Cu2HgSnSeSTe2 (P1)

This crystal was built from Cu2HgSnSe2Te2 (C2) by replacing 50% of the Se by S in an ordered pattern.

r2SCAN: meta-GGA DFT (our DFT code), gave the structure
PBEsol: plane-wave DFT (our DFT code), relaxed for itself
PET-OMAD-S: machine-learned potential, relaxed for itself

Computing times, on virtual CPUs of a shared AMD EPYC server
Method | k-points | One run
r2SCAN (our DFT code) | 7×7×7 | 3.9 min on 2 CPUs
PBEsol (our DFT code) | 7×7×7 | 2.2 min on 2 CPUs
mBEEF (VASP) | 7×7×7 | not given
r2SCAN+SOC (our DFT code) | 7×7×7 | 2.1 min on 8 CPUs
HSE06 (our DFT code) | 6×6×6 | 2.3 min on 8 CPUs
PET-OMAD-S | n/a | under 1 s on 1 CPU
One run is the wall time to compute the 8-atom cell from scratch, at fixed geometry with those k-points, plus any analysis of its bands, orbitals and charges, which differs between methods.

The formation energy's elemental references include the S8 molecule. The density of states is a broadened average over interpolated bands, and can be 20% or more from the value at the Fermi level itself. The k-mesh alone can make changes of about 3% in the density of states, so its trend here is hardly resolved.

Formation energy (eV/atom): r2SCAN gives −0.264, PBEsol gives −0.196, PET-OMAD-S gives −0.194
Volume per atom (Å³): r2SCAN gives 26.43, PBEsol gives 25.75, PET-OMAD-S gives 25.77
Bulk modulus (GPa): PBEsol gives 59, PET-OMAD-S gives 56
Density of states within 0.4 eV of E_F (states/eV per atom): r2SCAN gives 0.11, PBEsol gives 0.15
Shear modulus (GPa): PBEsol gives 21, PET-OMAD-S gives 20

It has no band gap in r2SCAN, and the states at the Fermi level are mainly Cu d and Te p.

At 0 K, r2SCAN finds no imaginary vibration at the zone centre.

{"space_group": "P1 (No. 1)", "abc_angstrom": [5.984, 5.987, 7.218], "angles": [114.3, 113.67, 90.12], "sites": [["Cu", "1a", 0.2865, 0.2356, 0.4905], ["Cu", "1a", 0.7073, 0.763, 0.4904], ["S", "1a", 0.3933, 0.8927, 0.2767], ["Se", "1a", 0.6076, 0.6142, 0.7212], ["Sn", "1a", 0.4969, 0.9746, 0.006], ["Te", "1a", 0.8887, 0.3886, 0.296], ["Te", "1a", 0.1129, 0.0996, 0.7119], ["Hg", "1a", 0.0069, 0.5158, 0.0072]]}